Orthorhombic NaMn2TlF7 from first principles

The starting structure is that of Na2Fe2F7 (Imm2), with Fe replaced by Mn, and the Na on one of its sites replaced by Tl.

Method
VASP relaxed the atoms and the lattice in PBE+U, with PBE PAW potentials (F, Na_pv, Mn_pv, Tl_d), a 520 eV cutoff, Gaussian smearing of 0.05 eV, U = 3.9 eV on Mn d and 4×4×4 k-points along the computed cell's own vectors. r2SCAN was run once at that geometry, with no U, from the same starting spins. The spins are collinear and spin–orbit coupling is left out, so no moment has an orbital part. An atom's moment is the part within a sphere round it, so the atoms' moments needn't add up to the cell's. In a test, such moments on V to Ni lay typically 0.2 to 0.4 μB from measured ordered moments. In a test, a search of spin orders like the one below ended with antiparallel spins for three in four known antiferromagnets, and with parallel ones for seven in eight ferromagnets.

Computing times, on virtual CPUs of a shared Intel Xeon server
Method | k-points | Work | Runs | Total CPU time
PBE+U (VASP) | 4×4×4 | 1 cell of 22 atoms, relaxed | 5 | 4.3 h
r2SCAN (VASP) | 4×4×4 | 1 cell of 22 atoms, fixed geometry | 1 | 2 h
A total includes any relaxation, mostly from another method's geometry, and further runs for band edges, spin states, other properties or references, whose cells and meshes can differ.

A machine-learned potential finds that the relaxed structure, once disturbed, distorts and gains about 15 meV per atom or more. The PBE+U formation energy is against the pure elements, each relaxed by the same method but with no U on Mn. It includes the fitted corrections of Wang et al. (2021) that the Materials Project uses: −0.462 eV for each F and −1.668 eV for each Mn. In a test on known compounds, such values lay typically 0.05 eV per atom from measured enthalpies, and over 0.18 in one case of ten. It doesn't show whether the crystal is stable against other compounds.

Structure
The crystal is orthorhombic (Imm2). Its 22-atom cell in POSCAR format:
NaMn2TlF7
1.0
-3.7918 5.5306 3.9758
3.7918 -5.5306 3.9758
3.7918 5.5306 -3.9758
F Na Mn Tl
14 2 4 2
Direct
0.558 0.8794 0.6786
0.2009 0.8794 0.3214
0.2069 0.3857 0.4531
0.9327 0.7538 0.5469
0.9327 0.3857 0.1789
0.2069 0.7538 0.8211
0.5689 0.5223 0.6794
0.8429 0.8895 0.3206
0.8429 0.5223 0.9534
0.5689 0.8895 0.0466
0.9913 0.9913 0
0.2179 0.3961 0.8218
0.5742 0.3961 0.1782
0.7849 0.2849 0.5
0.8891 0.1363 0.7528
0.3836 0.1363 0.2472
0.3877 0.6377 0.75
0.8876 0.6377 0.25
0.8876 0.6375 0.7498
0.8876 0.1378 0.2502
0.3887 0.1382 0.7495
0.3887 0.6393 0.2505

Spin moments in μB, in the same order of atoms:
PBE+U: 0.05 0.05 0.00 0.00 0.00 0.00 0.00 0.00 0.00 0.00 0.02 0.05 0.05 0.03 0.00 0.00 3.98 3.98 4.61 4.61 0.00 0.00
r2SCAN: 0.06 0.06 0.02 0.02 0.02 0.02 0.02 0.02 0.02 0.02 0.04 0.06 0.06 0.04 0.00 0.00 3.95 3.95 4.49 4.49 0.00 0.00

Results
Property | Method and value
Net spin moment of the 22-atom cell | PBE+U gives 18.00 μB, r2SCAN gives 18.00 μB
Formation energy | PBE+U gives −2.761 eV/atom
Volume | PBE+U gives 15.16 Å³ per atom

In PBE+U the state given has parallel spins, and a gap at the computed k-points. Its spins started with sizes of 5 μB on Mn. The crystal was first relaxed from a start with parallel spins, and two other patterns of signs were then tried at that geometry. The first state is the one given. The nearest other had antiparallel spins that don't cancel, with a net moment of 10.00 μB for this cell, and lay 34 meV per atom of Mn above it. An order that wasn't tried may lie lower. The relaxation kept the symmetry of the atoms and their starting spins. Any distortions of under 0.02 Å were then averaged out.